Relaxed structures: HfSn2SiO8

In HfSn2SiO8, one Sn atom in 8 (site 1 of 2) was replaced by Al, Ga or Ge. All runs used one cell of 48 atoms, in which the atoms and the lattice relaxed.

Al substituting for Sn (site 1 of 2) in HfSn2SiO8 (Cmm2), 1 in 8, relaxed in PBEsol (VASP):
{"group": "Fmm2", "cell": {"a": 13.044, "b": 13.095, "c": 12.266}, "sites": [["Al", "4a", 0, 0, 0.3743], ["Hf", "8c", 0, 0.246, 0.5057], ["Hf", "8d", 0.2431, 0, 0.5036], ["O", "8c", 0, 0.0894, 0.2422], ["O", "8c", 0, 0.09, 0.5098], ["O", "8c", 0, 0.0932, 0.0171], ["O", "8c", 0, 0.0934, 0.7355], ["O", "8d", 0.1388, 0, 0.6256], ["O", "8d", 0.1398, 0, 0.1201], ["O", "8d", 0.144, 0, 0.3747], ["O", "8d", 0.156, 0, 0.8743], ["O", "16e", 0.0967, 0.2469, 0.8746], ["O", "16e", 0.1112, 0.2499, 0.6226], ["O", "16e", 0.2486, 0.1574, 0.5162], ["O", "16e", 0.2488, 0.1578, 0.2365], ["Si", "4a", 0, 0, 0.1283], ["Si", "4a", 0, 0, 0.6216], ["Si", "8b", 0.25, 0.25, 0.1257], ["Sn", "4a", 0, 0, 0.8758], ["Sn", "8b", 0.25, 0.25, 0.3758], ["Sn", "8c", 0, 0.2467, 0.2445], ["Sn", "8d", 0.2442, 0, 0.2456]]}

Ga substituting for Sn (site 1 of 2) in HfSn2SiO8 (Cmm2), 1 in 8, relaxed in PBEsol (VASP):
{"group": "Fmm2", "cell": {"a": 13.061, "b": 13.104, "c": 12.313}, "sites": [["Ga", "4a", 0, 0, 0.3742], ["Hf", "8c", 0, 0.2465, 0.5056], ["Hf", "8d", 0.2444, 0, 0.5044], ["O", "8c", 0, 0.0907, 0.2378], ["O", "8c", 0, 0.0913, 0.5152], ["O", "8c", 0, 0.0931, 0.0164], ["O", "8c", 0, 0.0931, 0.7366], ["O", "8d", 0.1393, 0, 0.6258], ["O", "8d", 0.1399, 0, 0.1201], ["O", "8d", 0.1472, 0, 0.3746], ["O", "8d", 0.1557, 0, 0.8745], ["O", "16e", 0.0966, 0.2483, 0.8743], ["O", "16e", 0.1113, 0.25, 0.1224], ["O", "16e", 0.2489, 0.1576, 0.5161], ["O", "16e", 0.2492, 0.1579, 0.2363], ["Si", "4a", 0, 0, 0.1269], ["Si", "4a", 0, 0, 0.6236], ["Si", "8b", 0.25, 0.25, 0.1255], ["Sn", "4a", 0, 0, 0.8762], ["Sn", "8b", 0.25, 0.25, 0.3757], ["Sn", "8c", 0, 0.2474, 0.244], ["Sn", "8d", 0.2454, 0, 0.2452]]}

Ge substituting for Sn (site 1 of 2) in HfSn2SiO8 (Cmm2), 1 in 8, relaxed in PBEsol (VASP):
{"group": "Fmm2", "cell": {"a": 13.038, "b": 13.117, "c": 12.258}, "sites": [["Ge", "4a", 0, 0, 0.3755], ["Hf", "8c", 0, 0.2488, 0.5062], ["Hf", "8d", 0.2465, 0, 0.5054], ["O", "8c", 0, 0.0895, 0.2449], ["O", "8c", 0, 0.09, 0.5051], ["O", "8c", 0, 0.0926, 0.0167], ["O", "8c", 0, 0.0927, 0.7348], ["O", "8d", 0.1383, 0, 0.623], ["O", "8d", 0.1393, 0, 0.1217], ["O", "8d", 0.1445, 0, 0.375], ["O", "8d", 0.1563, 0, 0.8739], ["O", "16e", 0.0966, 0.2461, 0.8748], ["O", "16e", 0.1105, 0.2497, 0.6232], ["O", "16e", 0.2487, 0.1576, 0.2369], ["O", "16e", 0.2491, 0.1574, 0.5161], ["Si", "4a", 0, 0, 0.1276], ["Si", "4a", 0, 0, 0.6219], ["Si", "8b", 0.25, 0.25, 0.1257], ["Sn", "4a", 0, 0, 0.875], ["Sn", "8b", 0.25, 0.25, 0.3761], ["Sn", "8c", 0, 0.2486, 0.245], ["Sn", "8d", 0.2461, 0, 0.2446]]}
